Relaxed structures: Hf2ZrTiSe8

One point defect at a time was put into Hf2ZrTiSe8: Se vacancy (site 1 of 8); Se vacancy (site 4 of 8). The perfect cell has 36 atoms. Its lattice was held, and the atoms relaxed.

Hf2ZrTiSe8 (P3m1), relaxed in rev-vdW-DF2 (CP2K):
{"group": "P3m1", "cell": {"a": 3.714, "c": 24.694}, "sites": [["Hf", "1a", 0, 0, 0.5], ["Hf", "1a", 0, 0, 0.7528], ["Se", "1b", "1/3", "2/3", 0.1809], ["Se", "1b", "1/3", "2/3", 0.4353], ["Se", "1b", "1/3", "2/3", 0.6881], ["Se", "1b", "1/3", "2/3", 0.9402], ["Se", "1c", "2/3", "1/3", 0.0602], ["Se", "1c", "2/3", "1/3", 0.3131], ["Se", "1c", "2/3", "1/3", 0.5647], ["Se", "1c", "2/3", "1/3", 0.8175], ["Ti", "1a", 0, 0, 0.0002], ["Zr", "1a", 0, 0, 0.247]]}

A neutral Se vacancy (site 1 of 8) in Hf2ZrTiSe8 (P3m1), 36-atom cell, relaxed in r2SCAN+D3(BJ) (our DFT code):
{"group": "P31m", "cell": {"a": 6.434, "c": 24.575}, "sites": [["Hf", "3c", 0, 0.3337, 0.4999], ["Hf", "3c", 0, 0.3832, 0.7504], ["Se", "1a", 0, 0, 0.0588], ["Se", "1a", 0, 0, 0.3117], ["Se", "1a", 0, 0, 0.564], ["Se", "2b", "1/3", "2/3", 0.0588], ["Se", "2b", "1/3", "2/3", 0.3117], ["Se", "2b", "1/3", "2/3", 0.5645], ["Se", "2b", "1/3", "2/3", 0.8199], ["Se", "3c", 0, 0.6667, 0.1815], ["Se", "3c", 0, 0.6668, 0.4362], ["Se", "3c", 0, 0.6676, 0.9408], ["Se", "3c", 0, 0.6964, 0.6903], ["Ti", "3c", 0, 0.3333, 0.0003], ["Zr", "3c", 0, 0.3333, 0.2465]]}

A neutral Se vacancy (site 1 of 8) in Hf2ZrTiSe8 (P3m1), 36-atom cell, relaxed in rVV10 (our DFT code):
{"group": "P31m", "cell": {"a": 6.506, "c": 24.583}, "sites": [["Hf", "3c", 0, 0.3338, 0.4999], ["Hf", "3c", 0, 0.3829, 0.7505], ["Se", "1a", 0, 0, 0.0599], ["Se", "1a", 0, 0, 0.313], ["Se", "1a", 0, 0, 0.5652], ["Se", "2b", "1/3", "2/3", 0.0598], ["Se", "2b", "1/3", "2/3", 0.313], ["Se", "2b", "1/3", "2/3", 0.5658], ["Se", "2b", "1/3", "2/3", 0.8213], ["Se", "3c", 0, 0.6667, 0.1805], ["Se", "3c", 0, 0.6668, 0.435], ["Se", "3c", 0, 0.6679, 0.9395], ["Se", "3c", 0, 0.6956, 0.689], ["Ti", "3c", 0, 0.3334, 0.0002], ["Zr", "3c", 0, 0.3333, 0.2467]]}

A neutral Se vacancy (site 1 of 8) in Hf2ZrTiSe8 (P3m1), 36-atom cell, relaxed in rev-vdW-DF2 (CP2K):
{"group": "P31m", "cell": {"a": 6.433, "c": 24.694}, "sites": [["Hf", "3c", 0, 0.3339, 0.5001], ["Hf", "3c", 0, 0.3795, 0.7501], ["Se", "1a", 0, 0, 0.0599], ["Se", "1a", 0, 0, 0.3131], ["Se", "1a", 0, 0, 0.5648], ["Se", "2b", "1/3", "2/3", 0.0598], ["Se", "2b", "1/3", "2/3", 0.3131], ["Se", "2b", "1/3", "2/3", 0.5654], ["Se", "2b", "1/3", "2/3", 0.82], ["Se", "3c", 0, 0.6667, 0.1808], ["Se", "3c", 0, 0.6668, 0.4357], ["Se", "3c", 0, 0.6678, 0.9399], ["Se", "3c", 0, 0.6925, 0.6885], ["Ti", "3c", 0, 0.3334, 0.0003], ["Zr", "3c", 0, 0.3333, 0.2469]]}

A neutral Se vacancy (site 4 of 8) in Hf2ZrTiSe8 (P3m1), 36-atom cell, relaxed in r2SCAN+D3(BJ) (our DFT code):
{"group": "P31m", "cell": {"a": 6.434, "c": 24.575}, "sites": [["Hf", "3c", 0, 0.6177, 0.7572], ["Hf", "3c", 0, 0.6665, 0.4995], ["Se", "1a", 0, 0, 0.1812], ["Se", "1a", 0, 0, 0.4358], ["Se", "1a", 0, 0, 0.9412], ["Se", "2b", "1/3", "2/3", 0.1812], ["Se", "2b", "1/3", "2/3", 0.4358], ["Se", "2b", "1/3", "2/3", 0.6877], ["Se", "2b", "1/3", "2/3", 0.9405], ["Se", "3c", 0, 0.304, 0.8173], ["Se", "3c", 0, 0.3328, 0.564], ["Se", "3c", 0, 0.3332, 0.0587], ["Se", "3c", 0, 0.3333, 0.3114], ["Ti", "3c", 0, 0.6658, 0.0002], ["Zr", "3c", 0, 0.6667, 0.2462]]}

A neutral Se vacancy (site 4 of 8) in Hf2ZrTiSe8 (P3m1), 36-atom cell, relaxed in rVV10 (our DFT code):
{"group": "P31m", "cell": {"a": 6.506, "c": 24.583}, "sites": [["Hf", "3c", 0, 0.6183, 0.7564], ["Hf", "3c", 0, 0.6665, 0.4998], ["Se", "1a", 0, 0, 0.1804], ["Se", "1a", 0, 0, 0.4348], ["Se", "1a", 0, 0, 0.9401], ["Se", "2b", "1/3", "2/3", 0.1804], ["Se", "2b", "1/3", "2/3", 0.4348], ["Se", "2b", "1/3", "2/3", 0.6856], ["Se", "2b", "1/3", "2/3", 0.9392], ["Se", "3c", 0, 0.3051, 0.818], ["Se", "3c", 0, 0.3326, 0.5654], ["Se", "3c", 0, 0.3332, 0.0598], ["Se", "3c", 0, 0.3333, 0.3128], ["Ti", "3c", 0, 0.6655, 0.0002], ["Zr", "3c", 0, 0.6667, 0.2465]]}

A neutral Se vacancy (site 4 of 8) in Hf2ZrTiSe8 (P3m1), 36-atom cell, relaxed in rev-vdW-DF2 (CP2K):
{"group": "P31m", "cell": {"a": 6.433, "c": 24.694}, "sites": [["Hf", "3c", 0, 0.6221, 0.7566], ["Hf", "3c", 0, 0.6664, 0.4997], ["Se", "1a", 0, 0, 0.1803], ["Se", "1a", 0, 0, 0.4353], ["Se", "1a", 0, 0, 0.94], ["Se", "2b", "1/3", "2/3", 0.1803], ["Se", "2b", "1/3", "2/3", 0.4352], ["Se", "2b", "1/3", "2/3", 0.6867], ["Se", "2b", "1/3", "2/3", 0.9394], ["Se", "3c", 0, 0.3086, 0.8182], ["Se", "3c", 0, 0.3326, 0.5648], ["Se", "3c", 0, 0.3332, 0.0595], ["Se", "3c", 0, "1/3", 0.3125], ["Ti", "3c", 0, 0.6657, 0], ["Zr", "3c", 0, 0.6667, 0.2464]]}
